Relaxed structures: Zr3Ni3Sb4

One point defect at a time was put into Zr3Ni3Sb4: Ni vacancy; Ni-on-Zr antisite. The perfect cell has 40 atoms. Its lattice was held, and the atoms relaxed.

Zr3Ni3Sb4 (I-43d), relaxed in PBEsol (VASP):
{"group": "I-43d", "cell": {"a": 9.017}, "sites": [["Ni", "12a", 0, 0.25, 0.375], ["Sb", "16c", 0.0824, 0.4176, 0.5824], ["Zr", "12b", 0, 0.25, 0.875]]}

A neutral Ni vacancy in Zr3Ni3Sb4 (I-43d), 40-atom cell, relaxed in PBEsol (VASP):
{"group": "P-4", "cell": {"a": 9.018, "c": 9.018}, "sites": [["Ni", "1d", 0.5, 0.5, 0.5], ["Ni", "2g", 0, 0.5, 0.75], ["Ni", "4h", 0.1237, 0.2483, 0.3738], ["Ni", "4h", 0.25, 0.6239, 0.1267], ["Sb", "4h", 0.0799, 0.8358, 0.1986], ["Sb", "4h", 0.0814, 0.6688, 0.5427], ["Sb", "4h", 0.1685, 0.4178, 0.9569], ["Sb", "4h", 0.3322, 0.4155, 0.2926], ["Zr", "1b", 0, 0, 0.5], ["Zr", "1c", 0.5, 0.5, 0], ["Zr", "2g", 0, 0.5, 0.2516], ["Zr", "4h", 0.1205, 0.7508, 0.8774], ["Zr", "4h", 0.2506, 0.3736, 0.6251]]}

A neutral Ni-on-Zr antisite in Zr3Ni3Sb4 (I-43d), 40-atom cell, spin-polarized, relaxed in PBEsol (VASP):
40
Lattice="0 9.0175 0 9.0175 0 0 0 0 -9.0175" pbc="T T T"
Zr 6.68 1.165 -9.002
Zr 2.23 3.413 -9.005
Ni 6.772 5.653 -8.987
Ni 2.242 7.894 -8.98
Sb 0.586 0.597 -8.432
Sb 8.257 3.715 -8.209
Ni 4.482 2.278 -7.866
Zr 8.994 6.684 -7.777
Sb 2.995 6.045 -7.465
Sb 6.023 7.518 -7.465
Ni 7.886 0.03 -6.758
Zr 3.391 0.018 -6.707
Ni 1.12 4.52 -6.746
Zr 5.647 4.517 -6.734
Ni 0.682 1.965 -6.395
Sb 6.046 1.55 -6.01
Sb 2.98 3 -6.001
Ni 4.498 6.792 -5.612
Sb 8.278 5.189 -5.185
Sb 0.693 8.338 -5.242
Ni 2.257 1.152 -4.477
Zr 2.206 5.673 -4.479
Zr 6.765 7.908 -4.483
Ni 6.662 3.388 -4.428
Sb 5.206 5.289 -3.743
Sb 3.755 8.285 -3.743
Zr 4.503 2.26 -3.339
Ni 8.989 6.785 -3.348
Sb 7.48 1.515 -2.982
Sb 1.499 3.034 -2.982
Zr 1.102 0.022 -2.322
Ni 5.593 0.021 -2.209
Ni 3.372 4.538 -2.201
Zr 7.878 4.501 -2.236
Sb 1.487 6.046 -1.478
Sb 7.468 7.514 -1.496
Ni 8.997 2.281 -1.125
Zr 4.483 6.779 -1.092
Sb 3.714 0.76 -0.699
Sb 5.239 3.796 -0.704
